Computed properties of AlGaSiO5 (Cmc21)

This crystal was derived from Al2SiO5 (Cmcm) by replacing 50% of the Al by Ga in an ordered pattern.

We optimised the atoms and lattice with plane-wave r2SCAN in our DFT code, keeping the symmetry. We then ran G0W0@HSE06 (VASP) on the result. For comparison we relaxed it with PBEsol (our DFT code).

Computing times, on virtual CPUs of a shared Intel Xeon server
Method | k-points | One run
r2SCAN (our DFT code) | 8×8×3 | 2.9 min on 2 CPUs
PBEsol (our DFT code) | 8×8×3 | 4.4 min on 1 CPU
r2SCAN+D4 (our DFT code) | 8×8×3 | 3 min on 1 CPU
DD-r2SCANH (VASP) | 4×4×2 | not given
HSE06 (our DFT code) | 4×4×2 | 12 min on 1 CPU
G0W0@HSE06 (VASP) | 3×3×1 | not given
evGW@r2SCAN (VASP) | 3×3×1 | not given
One run is the wall time to compute the 16-atom cell from scratch, at fixed geometry with those k-points, plus any analysis of its bands, orbitals and charges, which differs between methods. One run of DD-r2SCANH (VASP) leaves out the run for its permittivity. Semilocal runs correct the energies, forces and stresses of HSE06 (our DFT code) for a coarse k-mesh, and a single run's time leaves them out.

The G0W0@HSE06 k-mesh misses a band edge, which was reached by a step of 0.09 eV along the r2SCAN bands.

{"space_group": "Cmc21 (No. 36)", "abc_angstrom": [3.507, 9.47, 9.258], "angles": [90, 90, 90], "sites": [["O", "4a", 0, 0.3023, 0.4123], ["O", "4a", 0, 0.3252, 0.1105], ["O", "4a", 0, 0.0451, 0.3711], ["O", "4a", 0, 0.0721, 0.1078], ["O", "4a", 0, 0.729, 0.2606], ["Ga", "4a", 0, 0.1216, 0.5641], ["Al", "4a", 0, 0.1396, 0.9231], ["Si", "4a", 0, 0.1838, 0.2504]]}

Property | r2SCAN | G0W0@HSE06 | PBEsol
Band gap (eV) | 4.93 | 7.28 | 4.16
Formation energy (eV/atom) | −2.700 | n/a | −2.557
Volume per atom (Å³) | 9.61 | n/a | 9.69
Mean static permittivity | 13.2 | n/a | 16.1
Bulk modulus (GPa) | n/a | n/a | 218

In r2SCAN the gap is indirect; the valence edge is mainly O p; the conduction edge is mainly Ga s and O s. evGW@r2SCAN tends to overestimate gaps. The self-consistent evGW@r2SCAN in the program VASP gives a band gap of 7.54 eV.

At 0 K, r2SCAN finds no imaginary vibration at the zone centre. Its r2SCAN energy of mixing from Al2SiO5 and Ga2SiO5 in the Cmcm structure is +4 meV/atom.